Relaxed structures: La2AsSe

In La2AsSe, every As atom was replaced by P or Sb. Each began in the structure of La2AsSe, and the atoms and the lattice relaxed within its symmetry.

La2AsSe (P4/mmm), relaxed in optPBE-vdW (VASP):
{"group": "P4/mmm", "cell": {"a": 4.365, "c": 6.159}, "sites": [["As", "1b", 0, 0, 0.5], ["La", "1a", 0, 0, 0], ["La", "1d", 0.5, 0.5, 0.5], ["Se", "1c", 0.5, 0.5, 0]]}

La2AsSe (P4/mmm), relaxed in LDA+SOC (VASP):
{"group": "P4/mmm", "cell": {"a": 4.262, "c": 6.014}, "sites": [["As", "1b", 0, 0, 0.5], ["La", "1a", 0, 0, 0], ["La", "1d", 0.5, 0.5, 0.5], ["Se", "1c", 0.5, 0.5, 0]]}

La2AsSe (P4/mmm), relaxed in r2SCAN+D3(BJ) (GPAW):
{"group": "P4/mmm", "cell": {"a": 4.33, "c": 6.107}, "sites": [["As", "1b", 0, 0, 0.5], ["La", "1a", 0, 0, 0], ["La", "1d", 0.5, 0.5, 0.5], ["Se", "1c", 0.5, 0.5, 0]]}

La2PSe (P4/mmm), relaxed in optPBE-vdW (VASP):
{"group": "P4/mmm", "cell": {"a": 4.312, "c": 6.082}, "sites": [["La", "1a", 0, 0, 0], ["La", "1d", 0.5, 0.5, 0.5], ["P", "1b", 0, 0, 0.5], ["Se", "1c", 0.5, 0.5, 0]]}

La2PSe (P4/mmm), relaxed in LDA+SOC (VASP):
{"group": "P4/mmm", "cell": {"a": 4.215, "c": 5.947}, "sites": [["La", "1a", 0, 0, 0], ["La", "1d", 0.5, 0.5, 0.5], ["P", "1b", 0, 0, 0.5], ["Se", "1c", 0.5, 0.5, 0]]}

La2PSe (P4/mmm), relaxed in r2SCAN+D3(BJ) (GPAW):
{"group": "P4/mmm", "cell": {"a": 4.282, "c": 6.039}, "sites": [["La", "1a", 0, 0, 0], ["La", "1d", 0.5, 0.5, 0.5], ["P", "1b", 0, 0, 0.5], ["Se", "1c", 0.5, 0.5, 0]]}

La2SbSe (P4/mmm), relaxed in optPBE-vdW (VASP):
{"group": "P4/mmm", "cell": {"a": 4.506, "c": 6.36}, "sites": [["La", "1a", 0, 0, 0], ["La", "1d", 0.5, 0.5, 0.5], ["Sb", "1b", 0, 0, 0.5], ["Se", "1c", 0.5, 0.5, 0]]}

La2SbSe (P4/mmm), relaxed in LDA+SOC (VASP):
{"group": "P4/mmm", "cell": {"a": 4.396, "c": 6.206}, "sites": [["La", "1a", 0, 0, 0], ["La", "1d", 0.5, 0.5, 0.5], ["Sb", "1b", 0, 0, 0.5], ["Se", "1c", 0.5, 0.5, 0]]}

La2SbSe (P4/mmm), relaxed in r2SCAN+D3(BJ) (GPAW):
{"group": "P4/mmm", "cell": {"a": 4.47, "c": 6.306}, "sites": [["La", "1a", 0, 0, 0], ["La", "1d", 0.5, 0.5, 0.5], ["Sb", "1b", 0, 0, 0.5], ["Se", "1c", 0.5, 0.5, 0]]}

La2SbSe (P4/mmm), relaxed in LDA (CP2K):
{"group": "P4/mmm", "cell": {"a": 4.403, "c": 6.215}, "sites": [["La", "1a", 0, 0, 0], ["La", "1d", 0.5, 0.5, 0.5], ["Sb", "1b", 0, 0, 0.5], ["Se", "1c", 0.5, 0.5, 0]]}

La2PSe (P4/mmm), held on the lattice of La2AsSe, relaxed in r2SCAN (our DFT code):
{"group": "P4/mmm", "cell": {"a": 4.352, "c": 6.137}, "sites": [["La", "1a", 0, 0, 0], ["La", "1d", 0.5, 0.5, 0.5], ["P", "1b", 0, 0, 0.5], ["Se", "1c", 0.5, 0.5, 0]]}

La2PSe (P4/mmm), held on the lattice of La2AsSe, relaxed in PBEsol (our DFT code):
{"group": "P4/mmm", "cell": {"a": 4.29, "c": 6.052}, "sites": [["La", "1a", 0, 0, 0], ["La", "1d", 0.5, 0.5, 0.5], ["P", "1b", 0, 0, 0.5], ["Se", "1c", 0.5, 0.5, 0]]}

La2PSe (P4/mmm), held on the lattice of La2AsSe, relaxed in optPBE-vdW (VASP):
{"group": "P4/mmm", "cell": {"a": 4.365, "c": 6.159}, "sites": [["La", "1a", 0, 0, 0], ["La", "1d", 0.5, 0.5, 0.5], ["P", "1b", 0, 0, 0.5], ["Se", "1c", 0.5, 0.5, 0]]}

La2PSe (P4/mmm), held on the lattice of La2AsSe, relaxed in LDA+SOC (VASP):
{"group": "P4/mmm", "cell": {"a": 4.262, "c": 6.014}, "sites": [["La", "1a", 0, 0, 0], ["La", "1d", 0.5, 0.5, 0.5], ["P", "1b", 0, 0, 0.5], ["Se", "1c", 0.5, 0.5, 0]]}

La2PSe (P4/mmm), held on the lattice of La2AsSe, relaxed in r2SCAN+D3(BJ) (GPAW):
{"group": "P4/mmm", "cell": {"a": 4.33, "c": 6.107}, "sites": [["La", "1a", 0, 0, 0], ["La", "1d", 0.5, 0.5, 0.5], ["P", "1b", 0, 0, 0.5], ["Se", "1c", 0.5, 0.5, 0]]}

La2PSe (P4/mmm), held on the lattice of La2AsSe, relaxed in LDA (CP2K):
{"group": "P4/mmm", "cell": {"a": 4.27, "c": 6.024}, "sites": [["La", "1a", 0, 0, 0], ["La", "1d", 0.5, 0.5, 0.5], ["P", "1b", 0, 0, 0.5], ["Se", "1c", 0.5, 0.5, 0]]}
